Crystal record: InCrGaF6 (C2)

The starting structure is a calculated one from the Alexandria database (agm005071495).

The geometry is from HSE06 (our DFT code, 420 eV cutoff) under symmetry constraints. Values from r2SCAN (our DFT code) follow a separate relaxation.

Computing times, on virtual CPUs of a shared AMD EPYC server
Method | k-points | One run
HSE06 (our DFT code) | 3×3×3 | 1.9 min on 1 CPU
r2SCAN (our DFT code) | 6×6×5 | 2.7 min on 1 CPU
r2SCAN+rVV10 (our DFT code) | 6×6×5 | 2 min on 1 CPU
rMS-RPBEl (VASP) | 6×6×5 | not given
HISS (our DFT code) | 3×3×3 | 2.4 min on 1 CPU
PBEsol+DMFT (w2dynamics) | 8×8×6 | not given
One run is the wall time to compute the 9-atom cell from scratch, at fixed geometry with those k-points, plus any analysis of its bands, orbitals and charges, which differs between methods. Semilocal runs correct the energies, forces and stresses of HSE06 (our DFT code) and HISS (our DFT code) for a coarse k-mesh, and a single run's time leaves them out. DMFT's k-points and times are for primitive cells, which can have fewer atoms, and one run covers its bands and all the iterations of its loop.

The HSE06 k-mesh is coarse, which can put its gap about 0.05 eV off. Bulk InCrGaF6 was computed with parallel spins. At its relaxed geometry under PBEsol, the lower of two antiparallel starts ends within 15 meV per magnetic atom, so the true order is left open.

The crystal is monoclinic (C2). Its primitive cell in JSON:
{"lattice_angstrom": [[2.8261, -4.5625, -0.0057], [2.8261, 4.5625, -0.0057], [-0.111, 0.0, 6.0126]], "species": ["F", "F", "F", "F", "F", "F", "Cr", "Ga", "In"], "fractional": [[0.6301, 0.6059, 0.6745], [0.3941, 0.3699, 0.3255], [0.947, 0.3302, 0.699], [0.6698, 0.053, 0.301], [0.3925, 0.0165, 0.6541], [0.9835, 0.6075, 0.3459], [0.3389, 0.6611, 0.5], [0.6757, 0.3243, 0.5], [0.9955, 0.0045, 0.0]]}

Property | Method and value
Band gap (eV) | HSE06 gives 3.59, r2SCAN gives 1.61
Formation energy (eV/atom) | HSE06 gives −2.540, r2SCAN gives −2.558
Spin moment per atom (μB) | HSE06 gives 0.44, r2SCAN gives 0.44
Volume per atom (Å³) | HSE06 gives 17.23, r2SCAN gives 16.58

In GPAW, PBEsol gives a band gap of 0.85 eV (while in our DFT code it gives 0.95 eV). The hybrid HISS in our DFT code disagrees on the band gap, giving 4.57 eV. Local-orbital AM05 in the program SIESTA disagrees on the band gap, giving 0.67 eV. Dynamical mean-field theory (PBEsol+DMFT in w2dynamics; U = 5.7 eV and J = 0.7 eV on Cr d; a static U of 12 eV on F p) describes the paramagnet at 600 K. Such results depend on U and J. The paramagnet is an insulator, but the Monte Carlo doesn't settle the size of its gap. It has unscreened d moments of up to 3.9 μB.

At 0 K, PBEsol in our DFT code finds no imaginary vibration at the zone centre.